Relaxed structures: SrSbAsO6

Films of SrSbAsO6 with (11-20) faces were cut to different thicknesses. Each has the bulk's composition, and bare surfaces. The in-plane lattice was held at the bulk's, and all atoms relaxed.

The (11-20) surface of SrSbAsO6 (P312), 5.1 Å film, relaxed in HSE06:
18
Lattice="5.4312 0 0 0 8.7896 0 0 0 17.6408" pbc="T T F"
O 1.072 2.561 6.592
O 1.137 6.346 6.842
Sr 5.114 4.466 7.02
O 3.007 8.652 7.262
Sb 1.937 1.435 7.748
As 1.976 7.33 7.861
O 3.56 2.615 8.027
O 3.501 6.237 7.99
O 0.741 8.7 8.157
O 4.69 4.305 9.483
O 1.871 7.01 9.614
O 1.931 1.842 9.651
As 3.455 2.935 9.78
Sb 3.494 5.829 9.893
O 2.424 4.258 10.378
Sr 0.317 0.072 10.621
O 4.294 1.951 10.799
O 4.359 6.956 11.049

The (11-20) surface of SrSbAsO6 (P312), 5.1 Å film, relaxed in PBEsol:
18
Lattice="5.3898 0 0 0 8.8349 0 0 0 17.6408" pbc="T T F"
O 1.071 2.597 6.573
O 1.114 6.374 6.807
Sr 5.088 4.485 7.053
O 3.016 8.692 7.25
Sb 1.927 1.444 7.735
As 1.951 7.365 7.841
O 3.572 2.628 8.026
O 3.49 6.257 7.979
O 0.698 8.749 8.134
O 4.692 4.332 9.507
O 1.818 7.046 9.615
O 1.9 1.84 9.662
As 3.439 2.947 9.799
Sb 3.463 5.862 9.906
O 2.374 4.275 10.391
Sr 0.302 0.067 10.588
O 4.276 1.956 10.834
O 4.319 7.014 11.068

The (11-20) surface of SrSbAsO6 (P312), 5.1 Å film, relaxed in r2SCAN:
18
Lattice="5.4187 0 0 0 8.8147 0 0 0 17.6408" pbc="T T F"
O 1.077 2.578 6.582
O 1.125 6.368 6.826
Sr 5.092 4.477 7.014
O 3.013 8.674 7.268
Sb 1.931 1.439 7.747
As 1.961 7.35 7.854
O 3.571 2.618 8.026
O 3.495 6.247 7.98
O 0.717 8.729 8.149
O 4.702 4.321 9.492
O 1.848 7.025 9.615
O 1.923 1.84 9.661
As 3.457 2.943 9.787
Sb 3.488 5.847 9.893
O 2.406 4.267 10.373
Sr 0.327 0.069 10.627
O 4.294 1.96 10.814
O 4.341 6.986 11.058

The (11-20) surface of SrSbAsO6 (P312), 5.1 Å film, relaxed in r2SCAN+rVV10:
18
Lattice="5.3774 0 0 0 8.7962 0 0 0 17.6408" pbc="T T F"
O 1.075 2.579 6.574
O 1.115 6.353 6.817
Sr 5.043 4.467 7.008
O 2.998 8.656 7.274
Sb 1.913 1.437 7.746
As 1.942 7.334 7.852
O 3.557 2.607 8.03
O 3.476 6.235 7.982
O 0.696 8.71 8.145
O 4.681 4.312 9.496
O 1.821 7.005 9.611
O 1.901 1.837 9.659
As 3.436 2.936 9.789
Sb 3.464 5.835 9.894
O 2.38 4.258 10.367
Sr 0.334 0.069 10.633
O 4.263 1.955 10.824
O 4.302 6.977 11.067

The (11-20) surface of SrSbAsO6 (P312), 7.7 Å film, relaxed in HSE06:
27
Lattice="5.4312 0 0 0 8.7896 0 0 0 20.1912" pbc="T T F"
O 1.277 2.701 6.533
O 1.533 6.261 6.568
Sr 5.424 4.524 7.535
O 0.925 8.71 7.511
Sb 2.127 1.475 7.598
O 3.345 8.676 7.55
As 2.133 7.342 7.653
O 3.524 6.199 8.339
O 3.491 2.724 8.411
O 1.435 7.034 9.268
O 1.545 1.684 9.455
O 1.565 4.258 9.639
As 2.716 2.894 10.096
Sb 2.716 5.794 10.096
Sr 0 8.768 10.096
O 3.866 4.258 10.552
O 3.886 1.684 10.736
O 3.996 7.034 10.923
O 1.94 2.724 11.781
O 1.908 6.199 11.853
As 3.298 7.342 12.538
Sb 3.304 1.475 12.594
O 2.087 8.676 12.641
Sr 0.007 4.524 12.656
O 4.507 8.71 12.68
O 3.898 6.261 13.623
O 4.154 2.701 13.658

The (11-20) surface of SrSbAsO6 (P312), 7.7 Å film, relaxed in PBEsol:
27
Lattice="5.3898 0 0 0 8.8349 0 0 0 20.1912" pbc="T T F"
O 1.229 2.736 6.532
O 1.49 6.276 6.552
O 3.343 8.717 7.549
O 0.878 8.756 7.492
Sb 2.101 1.487 7.579
Sr 5.376 4.543 7.588
As 2.1 7.375 7.632
O 3.518 6.228 8.325
O 3.485 2.75 8.397
O 1.384 7.059 9.263
O 1.51 1.693 9.455
O 1.519 4.283 9.653
As 2.695 2.909 10.096
Sb 2.695 5.83 10.096
Sr 0 8.813 10.096
O 3.871 4.283 10.538
O 3.88 1.693 10.736
O 4.005 7.059 10.928
O 1.904 2.75 11.794
O 1.872 6.228 11.866
Sb 3.289 1.487 12.613
Sr 0.013 4.543 12.603
As 3.29 7.375 12.559
O 2.047 8.717 12.642
O 4.512 8.756 12.7
O 3.9 6.276 13.64
O 4.161 2.736 13.659

The (11-20) surface of SrSbAsO6 (P312), 7.7 Å film, relaxed in r2SCAN:
27
Lattice="5.4187 0 0 0 8.8147 0 0 0 20.1912" pbc="T T F"
O 1.288 2.723 6.53
O 1.57 6.269 6.55
O 0.944 8.734 7.464
Sb 2.147 1.483 7.584
Sr 5.414 4.54 7.556
As 2.152 7.362 7.639
O 3.384 8.701 7.602
O 3.553 6.213 8.348
O 3.513 2.739 8.412
O 1.423 7.045 9.249
O 1.539 1.688 9.443
O 1.552 4.27 9.633
As 2.709 2.901 10.096
Sb 2.709 5.811 10.096
Sr 0 8.788 10.096
O 3.866 4.27 10.559
O 3.879 1.688 10.748
O 3.996 7.045 10.943
O 1.906 2.739 11.78
O 1.866 6.213 11.843
Sb 3.272 1.483 12.607
Sr 0.005 4.54 12.635
As 3.266 7.362 12.552
O 2.035 8.701 12.589
O 4.475 8.734 12.727
O 3.848 6.269 13.642
O 4.131 2.723 13.661

The (11-20) surface of SrSbAsO6 (P312), 7.7 Å film, relaxed in r2SCAN+rVV10:
27
Lattice="5.3774 0 0 0 8.7962 0 0 0 20.1912" pbc="T T F"
O 1.305 2.726 6.525
O 1.603 6.247 6.543
O 0.958 8.713 7.436
Sb 2.154 1.481 7.582
Sr 0.007 4.534 7.553
As 2.163 7.345 7.637
O 3.395 8.687 7.64
O 3.512 2.737 8.422
O 3.557 6.203 8.364
O 1.41 7.025 9.233
O 1.526 1.682 9.433
O 1.538 4.26 9.618
As 2.689 2.895 10.096
Sb 2.689 5.798 10.096
Sr 0 8.764 10.096
O 3.839 4.26 10.573
O 3.851 1.682 10.758
O 3.968 7.025 10.958
O 1.866 2.737 11.769
O 1.82 6.203 11.828
Sb 3.224 1.481 12.609
Sr 5.371 4.534 12.638
As 3.214 7.345 12.554
O 1.982 8.687 12.551
O 4.42 8.713 12.755
O 3.774 6.247 13.648
O 4.073 2.726 13.667

The (11-20) surface of SrSbAsO6 (P312), 10.2 Å film, relaxed in HSE06:
36
Lattice="5.4312 0 0 0 8.7896 0 0 0 22.7417" pbc="T T F"
O 1.379 2.73 6.494
O 1.73 6.219 6.592
O 1.002 8.685 7.4
Sr 0.085 4.547 7.543
Sb 2.154 1.484 7.59
O 3.404 8.708 7.628
As 2.219 7.343 7.69
O 3.579 2.614 8.471
O 3.661 6.321 8.462
O 1.438 7.038 9.253
O 1.466 1.72 9.388
O 1.667 4.3 9.467
Sr 5.132 8.753 9.73
As 2.699 2.907 10.077
Sb 2.746 5.816 10.143
O 3.856 4.245 10.586
O 3.681 1.605 10.891
O 3.69 7.257 11.091
O 1.741 2.862 11.651
O 1.75 5.999 11.851
O 1.575 8.64 12.156
Sb 2.685 1.421 12.598
As 2.733 7.301 12.664
Sr 0.299 4.358 13.012
O 3.764 8.694 13.274
O 3.965 6.115 13.353
O 3.993 2.643 13.489
O 1.77 1.926 14.28
O 1.852 7.009 14.27
As 3.212 2.949 15.052
O 2.027 4.313 15.113
Sr 5.347 0.152 15.198
Sb 3.277 5.879 15.152
O 4.429 4.29 15.342
O 3.701 1.824 16.149
O 4.053 7.125 16.248

The (11-20) surface of SrSbAsO6 (P312), 10.2 Å film, relaxed in PBEsol:
36
Lattice="5.3898 0 0 0 8.8349 0 0 0 22.7417" pbc="T T F"
O 1.34 2.771 6.49
O 1.696 6.228 6.576
O 0.962 8.73 7.366
Sb 2.133 1.497 7.569
Sr 0.073 4.566 7.579
O 3.404 8.75 7.612
As 2.191 7.375 7.666
O 3.669 6.36 8.447
O 3.594 2.624 8.456
O 1.399 7.072 9.247
O 1.443 1.718 9.389
O 1.645 4.32 9.451
Sr 5.075 8.798 9.692
As 2.693 2.92 10.073
Sb 2.733 5.848 10.137
O 3.872 4.27 10.579
O 3.685 1.608 10.894
O 3.677 7.311 11.087
O 1.713 2.894 11.655
O 1.705 6.026 11.848
O 1.518 8.687 12.163
Sb 2.656 1.43 12.604
As 2.697 7.338 12.669
Sr 0.314 4.381 13.049
O 3.745 8.737 13.291
O 3.947 6.136 13.353
O 3.991 2.654 13.495
O 1.72 1.943 14.295
O 1.795 7.041 14.286
As 3.199 2.958 15.076
O 1.986 4.333 15.13
Sr 5.317 0.149 15.163
Sb 3.257 5.914 15.173
O 4.428 4.312 15.376
O 3.694 1.811 16.166
O 4.049 7.188 16.251

The (11-20) surface of SrSbAsO6 (P312), 10.2 Å film, relaxed in r2SCAN:
36
Lattice="5.4187 0 0 0 8.8147 0 0 0 22.7417" pbc="T T F"
O 1.392 2.756 6.496
O 1.755 6.225 6.581
O 1.015 8.712 7.374
Sb 2.177 1.491 7.577
Sr 0.075 4.559 7.568
O 3.435 8.731 7.635
As 2.232 7.362 7.674
O 3.62 2.621 8.471
O 3.697 6.339 8.465
O 1.44 7.049 9.24
O 1.484 1.718 9.385
O 1.686 4.309 9.454
Sr 5.136 8.777 9.728
As 2.718 2.914 10.078
Sb 2.758 5.833 10.14
O 3.883 4.261 10.6
O 3.695 1.608 10.905
O 3.685 7.29 11.095
O 1.734 2.882 11.647
O 1.723 6.015 11.837
O 1.535 8.668 12.142
Sb 2.661 1.425 12.601
As 2.701 7.321 12.663
Sr 0.283 4.37 13.014
O 3.733 8.716 13.288
O 3.935 6.126 13.357
O 3.978 2.642 13.501
O 1.721 1.932 14.277
O 1.799 7.028 14.271
As 3.187 2.955 15.067
O 1.984 4.324 15.106
Sr 5.344 0.152 15.174
Sb 3.242 5.899 15.164
O 4.404 4.304 15.367
O 3.664 1.818 16.161
O 4.027 7.163 16.246

The (11-20) surface of SrSbAsO6 (P312), 10.2 Å film, relaxed in r2SCAN+rVV10:
36
Lattice="5.3774 0 0 0 8.7962 0 0 0 22.7417" pbc="T T F"
O 1.422 2.76 6.503
O 1.787 6.205 6.581
O 1.034 8.693 7.369
Sb 2.196 1.489 7.583
Sr 0.091 4.554 7.571
As 2.247 7.347 7.676
O 3.452 8.713 7.652
O 3.639 2.615 8.488
O 3.711 6.327 8.48
O 1.443 7.027 9.233
O 1.498 1.709 9.388
O 1.699 4.296 9.445
Sr 5.125 8.756 9.752
As 2.723 2.907 10.084
Sb 2.757 5.82 10.143
O 3.882 4.255 10.625
O 3.689 1.604 10.924
O 3.661 7.282 11.105
O 1.717 2.884 11.637
O 1.688 6.002 11.818
O 1.496 8.653 12.117
Sb 2.621 1.422 12.598
As 2.654 7.305 12.657
Sr 0.252 4.358 12.99
O 3.678 8.694 13.297
O 3.88 6.107 13.354
O 3.934 2.629 13.509
O 1.667 1.929 14.261
O 1.738 7.013 14.254
As 3.13 2.949 15.066
O 1.925 4.315 15.09
Sr 5.286 0.156 15.171
Sb 3.182 5.887 15.158
O 4.344 4.295 15.372
O 3.591 1.807 16.161
O 3.955 7.158 16.239
